Relaxed structures: Co2HfSi2

In Co2HfSi2, a fraction x of the Hf atoms was replaced by Zr. Every composition used one cell of 10 atoms with 2 of these sites, and the atoms and the lattice relaxed.

Co4HfZrSi4 (Cmmm), relaxed in LDA (Quantum ESPRESSO):
{"group": "Cmmm", "cell": {"a": 5.187, "b": 9.469, "c": 5.186}, "sites": [["Co", "8m", 0.25, 0.25, 0.2505], ["Hf", "2c", 0, 0.5, 0.5], ["Si", "4i", 0, 0.3776, 0], ["Si", "4j", 0, 0.122, 0.5], ["Zr", "2a", 0, 0, 0]]}

Co2ZrSi2 (Fmmm), relaxed in PBEsol (VASP):
{"group": "Fmmm", "cell": {"a": 5.239, "b": 5.24, "c": 9.583}, "sites": [["Co", "8f", 0.25, 0.25, 0.25], ["Si", "8i", 0, 0, 0.3778], ["Zr", "4a", 0, 0, 0]]}

Co2ZrSi2 (Fmmm), relaxed in LDA (Quantum ESPRESSO):
{"group": "Fmmm", "cell": {"a": 5.196, "b": 5.197, "c": 9.499}, "sites": [["Co", "8f", 0.25, 0.25, 0.25], ["Si", "8i", 0, 0, 0.3774], ["Zr", "4a", 0, 0, 0]]}
